Fe2SiGe7As3P5 (P1)

Fe2SiGe7As3P5 was modelled from FeSi4P4 (P1) by replacing 37.5% of the P by As in an ordered pattern, then rearranging the P and As atoms into a pattern of space group P1, then replacing 87.5% of the Si by Ge in an ordered pattern.

We optimised the atoms and lattice with plane-wave r2SCAN in VASP. We then ran the hybrid HSE06 (VASP) on the result.

Computing times, on virtual CPUs of a shared Intel Xeon server
Method | k-points | One run
r2SCAN (VASP) | 3×4×3 | 4.5 min on 8 CPUs
r2SCAN+rVV10 (VASP) | 3×4×3 | 10 min on 1 CPU
HSE06 (VASP) | 2×2×2 | 8.3 min on 16 CPUs
One run is the wall time to compute the 18-atom cell from scratch, at fixed geometry with those k-points, plus any analysis of its bands, orbitals and charges, which differs between methods.

The properties listed below are for a state with no moment on Fe. The formation energy's elemental references include orthorhombic P. Optical values are for the mean permittivity over polarisations, from direct transitions, broadened by 0.1 eV or more, and lack excitons, local fields and phonons. They have a k-mesh of their own (4×6×4), which can leave them a few per cent off. For HSE06 they come from the transitions of r2SCAN, all moved by the difference between the direct gaps, which can jump by a few tenths of an eV where that gap changes its k-point or its bands. The onset of absorption is not the band gap. In tests on known crystals, it was typically 23% too low in PBEsol and 8% too low in r2SCAN, but 9% too high with the hybrid HSE06.

Property | Method and value
Band gap (eV) | r2SCAN gives 1.00, HSE06 gives 1.64
Formation energy (eV/atom) | r2SCAN gives −0.095
Volume per atom (Å³) | r2SCAN gives 17.88
Onset of strong absorption (10 per μm), in eV | r2SCAN gives 1.79, HSE06 gives 2.47

In r2SCAN the gap is indirect; the valence edge is mainly Fe d; the conduction edge is mainly Fe d.

Its r2SCAN energy of mixing from Fe2Si8As3P5 and Fe2Ge8As3P5 in the P1 structure is +7 meV/atom.

Triclinic, P1 (No. 1), with a = 6.270 Å, b = 6.483 Å, c = 8.842 Å, α = 111.2°, β = 97.7°, γ = 100.3°
Ge (0.855, 0.583, 0.502), (0.343, 0.554, 0.990), (0.693, 0.116, 0.082), (0.190, 0.111, 0.585), (0.455, 0.775, 0.656), (0.730, 0.306, 0.745), (0.209, 0.294, 0.243)
Si (0.936, 0.784, 0.161)
P (0.788, 0.695, 0.766), (0.066, 0.217, 0.843), (0.827, 0.886, 0.420), (0.672, 0.442, 0.018), (0.166, 0.434, 0.517)
As (0.272, 0.695, 0.263), (0.570, 0.231, 0.346), (0.321, 0.878, 0.918)
Fe (0.999, 0.992, 0.996), (0.517, 0.999, 1/2)